Relaxed structures: TiV3In2C2

In TiV3In2C2, every Ti atom was replaced by Zr or Ta. Each began in the structure of TiV3In2C2, and the atoms and the lattice relaxed within its symmetry.

TiV3In2C2 (P3m1), relaxed in MS0 (VASP):
{"group": "P3m1", "cell": {"a": 3.023, "c": 13.677}, "sites": [["C", "1c", "2/3", "1/3", 0.4234], ["C", "1c", "2/3", "1/3", 0.9148], ["In", "1a", 0, 0, 0.6684], ["In", "1b", "1/3", "2/3", 0.1782], ["Ti", "1a", 0, 0, 0.0009], ["V", "1a", 0, 0, 0.3467], ["V", "1b", "1/3", "2/3", 0.5009], ["V", "1b", "1/3", "2/3", 0.8359]]}

TiV3In2C2 (P3m1), relaxed in optB88-vdW (CP2K):
{"group": "P3m1", "cell": {"a": 3.071, "c": 13.695}, "sites": [["C", "1c", "2/3", "1/3", 0.4229], ["C", "1c", "2/3", "1/3", 0.9156], ["In", "1a", 0, 0, 0.6693], ["In", "1b", "1/3", "2/3", 0.1769], ["Ti", "1a", 0, 0, 0.9984], ["V", "1a", 0, 0, 0.3477], ["V", "1b", "1/3", "2/3", 0.4988], ["V", "1b", "1/3", "2/3", 0.8396]]}

ZrV3In2C2 (P3m1), relaxed in PBEsol (our DFT code):
{"group": "P3m1", "cell": {"a": 3.074, "c": 13.836}, "sites": [["C", "1c", "2/3", "1/3", 0.4269], ["C", "1c", "2/3", "1/3", 0.902], ["In", "1a", 0, 0, 0.6647], ["In", "1b", "1/3", "2/3", 0.189], ["V", "1a", 0, 0, 0.3556], ["V", "1b", "1/3", "2/3", 0.4989], ["V", "1b", "1/3", "2/3", 0.8299], ["Zr", "1a", 0, 0, 0.0023]]}

TaV3In2C2 (P3m1), relaxed in PBEsol (our DFT code):
{"group": "P3m1", "cell": {"a": 3.032, "c": 13.653}, "sites": [["C", "1c", "2/3", "1/3", 0.4241], ["C", "1c", "2/3", "1/3", 0.9097], ["In", "1a", 0, 0, 0.6677], ["In", "1b", "1/3", "2/3", 0.1818], ["Ta", "1a", 0, 0, 0.002], ["V", "1a", 0, 0, 0.3487], ["V", "1b", "1/3", "2/3", 0.4992], ["V", "1b", "1/3", "2/3", 0.8358]]}

TaV3In2C2 (P3m1), relaxed in MS0 (VASP):
{"group": "P3m1", "cell": {"a": 3.061, "c": 13.59}, "sites": [["C", "1c", "2/3", "1/3", 0.4243], ["C", "1c", "2/3", "1/3", 0.9103], ["In", "1a", 0, 0, 0.6669], ["In", "1b", "1/3", "2/3", 0.1824], ["Ta", "1a", 0, 0, 0.0021], ["V", "1a", 0, 0, 0.3499], ["V", "1b", "1/3", "2/3", 0.4984], ["V", "1b", "1/3", "2/3", 0.835]]}

TaV3In2C2 (P3m1), relaxed in optB88-vdW (CP2K):
{"group": "P3m1", "cell": {"a": 3.09, "c": 13.732}, "sites": [["C", "1c", "2/3", "1/3", 0.4239], ["C", "1c", "2/3", "1/3", 0.9104], ["In", "1a", 0, 0, 0.6675], ["In", "1b", "1/3", "2/3", 0.1821], ["Ta", "1a", 0, 0, 0.0014], ["V", "1a", 0, 0, 0.35], ["V", "1b", "1/3", "2/3", 0.4977], ["V", "1b", "1/3", "2/3", 0.8362]]}
